Relaxed structures: AgCu2I4

One point defect at a time was put into AgCu2I4: Cu vacancy; I vacancy; I interstitial. The perfect cell has 28 atoms. Its lattice was held, and the atoms relaxed.

AgCu2I4 (P-42m), relaxed in PBEsol:
{"group": "P-42m", "cell": {"a": 5.893, "c": 6.197}, "sites": [["Ag", "1a", 0, 0, 0], ["Cu", "2f", 0, 0.5, 0.5], ["I", "4n", 0.2654, 0.2654, 0.2615]]}

A neutral Cu vacancy in AgCu2I4 (P-42m), 28-atom cell, relaxed in r2SCAN:
{"group": "I222", "cell": {"a": 11.973, "b": 11.973, "c": 12.718}, "sites": [["Ag", "8k", 0.0043, 0.2475, 0.7543], ["Cu", "2b", 0, 0.5, 0.5], ["Cu", "2c", 0, 0, 0.5], ["Cu", "2d", 0, 0.5, 0], ["Cu", "8k", 0.2492, 0.25, 0.9968], ["I", "8k", 0.1294, 0.1182, 0.3815], ["I", "8k", 0.1304, 0.3799, 0.6165], ["I", "8k", 0.1319, 0.3813, 0.117], ["I", "8k", 0.1348, 0.1192, 0.8833]]}

A neutral Cu vacancy in AgCu2I4 (P-42m), 28-atom cell, relaxed in PBEsol:
{"group": "I222", "cell": {"a": 11.786, "b": 11.786, "c": 12.395}, "sites": [["Ag", "8k", 0.0045, 0.2523, 0.7459], ["Cu", "2a", 0, 0, 0], ["Cu", "2c", 0, 0, 0.5], ["Cu", "2d", 0, 0.5, 0], ["Cu", "8k", 0.2485, 0.2503, 0.5027], ["I", "8k", 0.1309, 0.3819, 0.1199], ["I", "8k", 0.1313, 0.3841, 0.6145], ["I", "8k", 0.1321, 0.1185, 0.8813], ["I", "8k", 0.1332, 0.1172, 0.3805]]}

A neutral I vacancy in AgCu2I4 (P-42m), 28-atom cell, relaxed in r2SCAN:
27
Lattice="5.9867 5.9867 6.3592 -5.9867 5.9867 -6.3592 -5.9867 5.9867 6.3592" pbc="T T T"
Ag -0.435 11.538 -0.449
I -1.579 4.407 1.599
I -4.369 7.604 1.632
I -7.567 10.394 1.599
I -1.498 10.475 1.789
Cu -2.956 6.02 3.101
Cu -5.954 9.018 3.101
Cu 0.062 8.937 3.205
Cu -3.036 12.035 3.205
Cu -0.453 3.505 3.641
Cu -8.469 11.521 3.641
I -4.339 4.408 4.606
I -7.566 7.635 4.606
I 1.639 4.417 4.662
I -1.575 7.565 4.656
I -4.408 10.399 4.656
I -7.557 13.612 4.662
I 1.566 10.372 4.763
I -1.601 13.539 4.763
Ag 0.038 6.008 6.318
Ag -5.965 12.012 6.318
Ag -0.017 11.956 6.466
I 1.603 7.572 8.006
I -1.654 10.32 8.012
I -4.401 13.577 8.006
Cu 0.036 8.997 9.478
Cu -2.976 12.01 9.478

A neutral I vacancy in AgCu2I4 (P-42m), 28-atom cell, relaxed in PBEsol:
27
Lattice="5.8932 5.8932 6.1974 -5.8932 5.8932 -6.1974 -5.8932 5.8932 6.1974" pbc="T T T"
I -1.581 4.318 1.525
I -7.469 10.205 1.525
I -4.285 7.502 1.576
I -1.498 10.288 1.73
Cu -2.9 5.922 3.024
Cu -5.865 8.886 3.024
Cu 0.067 8.8 3.123
Cu -2.986 11.853 3.123
Cu -0.466 3.478 3.569
Cu -8.309 11.321 3.569
I -4.244 4.324 4.52
I -7.462 7.542 4.52
I 1.637 4.331 4.553
I -1.561 7.466 4.562
I -4.321 10.225 4.562
I -7.455 13.423 4.553
I 1.563 10.175 4.683
I -1.612 13.349 4.683
Ag 0.033 5.894 6.144
Ag -5.893 11.819 6.144
Ag -0.001 11.785 6.28
I 1.585 7.461 7.771
I -1.618 10.169 7.786
I -4.325 13.371 7.771
Cu 0.046 8.866 9.239
Cu -2.92 11.833 9.239
Ag -0.442 11.344 11.927

A neutral I interstitial in AgCu2I4 (P-42m), 28-atom cell, relaxed in r2SCAN:
29
Lattice="5.9867 5.9867 6.3592 -5.9867 5.9867 -6.3592 -5.9867 5.9867 6.3592" pbc="T T T"
Cu -6.019 8.946 -3.144
I -7.515 7.65 -1.49
Ag -0.122 11.946 0.012
Ag -0.139 5.972 0.131
I -3.261 7.525 0.062
Ag -5.909 11.944 0.054
I 1.441 7.659 1.642
I -7.587 10.286 1.551
I 1.488 1.565 1.658
I -4.327 13.542 1.685
I -1.675 4.369 1.805
I -1.66 10.485 1.844
I -4.929 7.19 2.306
Cu -9.146 11.787 2.953
Cu -0.086 8.983 3.277
Cu -6.215 9.169 3.396
Cu -3 12.083 3.405
Cu -3.017 5.796 3.481
I -7.333 13.322 4.175
I 1.547 4.551 4.509
I 1.634 10.311 4.688
I -1.627 7.52 4.786
I 4.252 7.569 4.765
I -4.48 10.432 4.8
I -4.513 16.205 4.877
Ag -1.089 10.865 5.141
I -1.63 10.452 7.946
Cu 0.115 9.17 9.321
Cu -3.026 12.106 9.392

A neutral I interstitial in AgCu2I4 (P-42m), 28-atom cell, relaxed in PBEsol:
29
Lattice="5.8932 5.8932 6.1974 -5.8932 5.8932 -6.1974 -5.8932 5.8932 6.1974" pbc="T T T"
Cu -5.939 8.826 -3.071
I -7.422 7.57 -1.423
I -3.24 7.407 0.042
Ag -0.119 11.753 0.025
Ag -0.119 5.903 0.114
Ag -5.828 11.768 0.05
I -7.483 10.109 1.481
I 1.474 1.552 1.609
I 1.432 7.566 1.595
I -1.665 4.315 1.719
I -1.647 10.29 1.782
I -4.925 7.024 2.247
Cu -8.997 11.599 2.887
Cu -0.079 8.848 3.226
Cu -6.115 9.026 3.309
Cu -2.951 11.88 3.333
Cu -2.99 5.719 3.384
I -7.185 13.096 4.056
I 1.535 4.475 4.41
I 1.65 10.135 4.626
I -1.633 7.416 4.695
I 4.17 7.457 4.675
I -4.391 10.234 4.708
I -4.428 15.933 4.784
Ag -1.018 10.756 4.963
I -1.626 10.26 7.702
I 1.664 7.438 7.82
Cu 0.121 9.033 9.072
Cu -2.964 11.913 9.141
